Relaxed structures: Ge3Si3N8

Biaxial strain was applied to Ge3Si3N8 in the (001) plane. Positive strain is tensile. Indices refer to the conventional cell of the ordered crystal (Cc). On the hexagonal axes of the simpler crystal in which Si and Ge aren't told apart, (001) is of the type {0001}. The atoms and the rest of the lattice relaxed, so that the only stress is the imposed one.

Ge3Si3N8 (Cc), -0.75% biaxial strain in the (001) plane, relaxed in PBE:
{"group": "Cc", "cell": {"a": 8.019, "b": 13.829, "c": 5.852, "beta": 90.61}, "sites": [["Ge", "4a", 0.169, 0.0821, 0.0082], ["Ge", "4a", 0.2872, 0.4589, 0.5162], ["Ge", "4a", 0.3305, 0.2439, 0.3071], ["N", "4a", 0.0093, 0.3388, 0.8543], ["N", "4a", 0.1488, 0.1643, 0.7589], ["N", "4a", 0.1578, 0.1563, 0.2723], ["N", "4a", 0.1709, 0.494, 0.261], ["N", "4a", 0.289, 0.3262, 0.5482], ["N", "4a", 0.3507, 0.3048, 0.022], ["N", "4a", 0.3738, 0.0199, 0.0321], ["N", "4a", 0.4998, 0.4919, 0.0096], ["Si", "4a", 0.0387, 0.131, 0.5087], ["Si", "4a", 0.2029, 0.2859, 0.8037], ["Si", "4a", 0.4718, 0.0387, 0.3017]]}

Ge3Si3N8 (Cc), +0.75% biaxial strain in the (001) plane, relaxed in PBE:
{"group": "Cc", "cell": {"a": 8.14, "b": 14.038, "c": 5.799, "beta": 90.65}, "sites": [["Ge", "4a", 0.1695, 0.2575, 0.1927], ["Ge", "4a", 0.211, 0.0423, 0.9846], ["Ge", "4a", 0.33, 0.4193, 0.4923], ["N", "4a", 0.0001, 0.0083, 0.4902], ["N", "4a", 0.1253, 0.48, 0.4687], ["N", "4a", 0.1496, 0.195, 0.4787], ["N", "4a", 0.213, 0.174, 0.9538], ["N", "4a", 0.3278, 0.0031, 0.2375], ["N", "4a", 0.3405, 0.345, 0.2265], ["N", "4a", 0.3538, 0.335, 0.7393], ["N", "4a", 0.491, 0.1613, 0.6467], ["Si", "4a", 0.0263, 0.4603, 0.1978], ["Si", "4a", 0.2991, 0.2142, 0.6959], ["Si", "4a", 0.4631, 0.3692, 0.9914]]}

Ge3Si3N8 (Cc), +1.5% biaxial strain in the (001) plane, relaxed in PBE:
{"group": "Cc", "cell": {"a": 8.201, "b": 14.142, "c": 5.775, "beta": 90.67}, "sites": [["Ge", "4a", 0.1704, 0.0802, 0.0075], ["Ge", "4a", 0.2898, 0.4572, 0.515], ["Ge", "4a", 0.3306, 0.2418, 0.3073], ["N", "4a", 0.0089, 0.3386, 0.8528], ["N", "4a", 0.1449, 0.1654, 0.7616], ["N", "4a", 0.1605, 0.1544, 0.2742], ["N", "4a", 0.1728, 0.4983, 0.2634], ["N", "4a", 0.286, 0.3259, 0.5452], ["N", "4a", 0.3503, 0.3051, 0.0209], ["N", "4a", 0.3752, 0.0201, 0.0309], ["N", "4a", 0.4999, 0.4916, 0.0099], ["Si", "4a", 0.0361, 0.1308, 0.5086], ["Si", "4a", 0.2, 0.2858, 0.8042], ["Si", "4a", 0.4746, 0.0401, 0.3025]]}

Ge3Si3N8 (Cc), +1.5% biaxial strain in the (001) plane, other dimensions held, relaxed in PBE:
{"group": "Cc", "cell": {"a": 8.201, "b": 14.142, "c": 5.825, "beta": 90.64}, "sites": [["Ge", "4a", 0.1696, 0.2578, 0.1936], ["Ge", "4a", 0.2107, 0.0425, 0.9841], ["Ge", "4a", 0.3297, 0.4195, 0.4918], ["N", "4a", 0.0001, 0.0083, 0.4893], ["N", "4a", 0.1246, 0.48, 0.4691], ["N", "4a", 0.1498, 0.1949, 0.4796], ["N", "4a", 0.2139, 0.1742, 0.9549], ["N", "4a", 0.3269, 0.0016, 0.2355], ["N", "4a", 0.3395, 0.3457, 0.2251], ["N", "4a", 0.3552, 0.3348, 0.7383], ["N", "4a", 0.4912, 0.1615, 0.6492], ["Si", "4a", 0.0258, 0.46, 0.1981], ["Si", "4a", 0.2996, 0.2142, 0.6967], ["Si", "4a", 0.4635, 0.3693, 0.9908]]}
